Crystal record: Zr3Cu2AuGa3Sn3 (P-1)

Zr3Cu2AuGa3Sn3 was built from ZrAuGaSn (Pmmm) by replacing 66.7% of the Au by Cu in an ordered pattern.

How was it computed?
PBEsol: plane-wave DFT, gave the structure
MACE-MPA-0: machine-learned potential, relaxed for itself
r2SCAN: meta-GGA DFT, relaxed for itself

Computing times, on virtual CPUs of a shared AMD EPYC server
Method | k-points | One run
PBEsol | 6×6×4 | 1.9 min on 1 CPU
r2SCAN | 6×6×4 | 2.1 min on 1 CPU
MACE-MPA-0 | n/a | under 1 s on 1 CPU
One run is the wall time to compute the 12-atom cell from scratch, at fixed geometry with those k-points, plus any analysis of its bands, orbitals and charges, which differs between methods.

The density of states is a broadened average over interpolated bands, and can be 20% or more from the value at the Fermi level itself.

Where are the atoms?
The crystal is triclinic (P-1). Its primitive cell in extended XYZ format, in Å:
12
Lattice="4.0184 -4.1058 -0.0019 -4.0136 0.0025 -4.3533 4.0068 4.093 -4.3496" pbc="T T T"
Ga 2.009 -2.055 -4.354
Ga 2.011 2.059 -4.307
Ga 2.001 -2.067 -0.045
Zr 4.004 4.058 -4.333
Zr -0.001 -0.003 -4.353
Zr 4.015 0.028 -4.369
Sn 1.983 3.989 -6.531
Sn 2.006 -0.004 -2.176
Sn 2.022 0.098 -6.524
Cu 0.055 -2.041 -2.223
Cu -0.057 2.036 -6.483
Au 4.015 -2.057 -2.177

What is known of its stability?
At 0 K, PBEsol finds no imaginary vibration at the zone centre. Its PBEsol energy of mixing from ZrAuGaSn and ZrCuGaSn in the Pmmm structure is +5 meV/atom.

What does the calculation predict?
Property | PBEsol | MACE-MPA-0 | r2SCAN
Formation energy (eV/atom) | −0.419 | −0.369 | −0.365
Volume per atom (Å³) | 17.91 | 18.64 | 18.33
Bulk modulus (GPa) | 116 | 104 | 112
Density of states within 0.4 eV of E_F (states/eV per atom) | 0.38 | n/a | 0.36
Shear modulus (GPa) | 51 | 43 | 47
Debye temperature from elasticity (K) | 304 | 282 | 294

It has no band gap in PBEsol.